Relaxed structures: Mg2AsF

In Mg2AsF at 10 GPa, every F atom was replaced by H or Br. Each began in the structure of Mg2AsF, and the atoms and the lattice relaxed at 10 GPa within its symmetry.

Mg2AsH (R-3m), at 10 GPa, relaxed in PBEsol:
{"group": "R-3m", "cell": {"a": 4.584, "c": 9.102}, "sites": [["As", "3b", 0, 0, 0.5], ["H", "3a", 0, 0, 0], ["Mg", "6c", 0, 0, 0.2216]]}

Mg2AsBr (R-3m), at 10 GPa, relaxed in PBEsol:
{"group": "R-3m", "cell": {"a": 4.679, "c": 11.37}, "sites": [["As", "3a", 0, 0, 0], ["Br", "3b", 0, 0, 0.5], ["Mg", "6c", 0, 0, 0.2498]]}
